Relaxed structures: Ba2LaRuO6

A uniaxial stress strained Ba2LaRuO6 along [0001]. Positive strain is tensile. The atoms and the rest of the lattice relaxed, so that the only stress is the imposed one.

Ba2LaRuO6 (R-3), -1% uniaxial strain along [0001], spin-polarized, not the ground state, relaxed in HSE06:
{"group": "R-3", "cell": {"a": 6.081, "c": 14.491}, "sites": [["Ba", "6c", 0, 0, 0.2532], ["La", "3a", 0, 0, 0], ["O", "18f", 0.0353, 0.4713, 0.2438], ["Ru", "3b", 0, 0, 0.5]]}

Ba2LaRuO6 (R-3), -1% uniaxial strain along [0001], spin-polarized, not the ground state, relaxed in PBEsol:
{"group": "R-3", "cell": {"a": 6.069, "c": 14.358}, "sites": [["Ba", "6c", 0, 0, 0.2537], ["La", "3a", 0, 0, 0], ["O", "18f", 0.0347, 0.4654, 0.2445], ["Ru", "3b", 0, 0, 0.5]]}

Ba2LaRuO6 (R-3), -1% uniaxial strain along [0001], spin-polarized, not the ground state, relaxed in r2SCAN:
{"group": "R-3", "cell": {"a": 6.105, "c": 14.532}, "sites": [["Ba", "6c", 0, 0, 0.2529], ["La", "3a", 0, 0, 0], ["O", "18f", 0.0344, 0.4707, 0.244], ["Ru", "3b", 0, 0, 0.5]]}

Ba2LaRuO6 (R-3), +1% uniaxial strain along [0001], spin-polarized, not the ground state, relaxed in PBEsol:
{"group": "R-3", "cell": {"a": 6.028, "c": 14.648}, "sites": [["Ba", "6c", 0, 0, 0.2517], ["La", "3a", 0, 0, 0], ["O", "18f", 0.0326, 0.4678, 0.2435], ["Ru", "3b", 0, 0, 0.5]]}

Ba2LaRuO6 (R-3), +2% uniaxial strain along [0001], spin-polarized, not the ground state, relaxed in PBEsol:
{"group": "R-3", "cell": {"a": 6.007, "c": 14.793}, "sites": [["Ba", "6c", 0, 0, 0.25], ["La", "3a", 0, 0, 0], ["O", "18f", 0.0312, 0.5623, 0.2428], ["Ru", "3b", 0, 0, 0.5]]}

Ba2LaRuO6 (R-3), +2% uniaxial strain along [0001], other dimensions held, spin-polarized, not the ground state, relaxed in HSE06:
{"group": "R-3", "cell": {"a": 6.061, "c": 14.93}, "sites": [["Ba", "6c", 0, 0, 0.2497], ["La", "3a", 0, 0, 0], ["O", "18f", 0.0325, 0.476, 0.2422], ["Ru", "3b", 0, 0, 0.5]]}

Ba2LaRuO6 (R-3), +2% uniaxial strain along [0001], other dimensions held, spin-polarized, not the ground state, relaxed in PBEsol:
{"group": "R-3", "cell": {"a": 6.049, "c": 14.793}, "sites": [["Ba", "6c", 0, 0, 0.251], ["La", "3a", 0, 0, 0], ["O", "18f", 0.0322, 0.4697, 0.2431], ["Ru", "3b", 0, 0, 0.5]]}

Ba2LaRuO6 (R-3), +2% uniaxial strain along [0001], other dimensions held, spin-polarized, not the ground state, relaxed in r2SCAN:
{"group": "R-3", "cell": {"a": 6.085, "c": 14.972}, "sites": [["Ba", "6c", 0, 0, 0.2498], ["La", "3a", 0, 0, 0], ["O", "18f", 0.0318, 0.5565, 0.2424], ["Ru", "3b", 0, 0, 0.5]]}
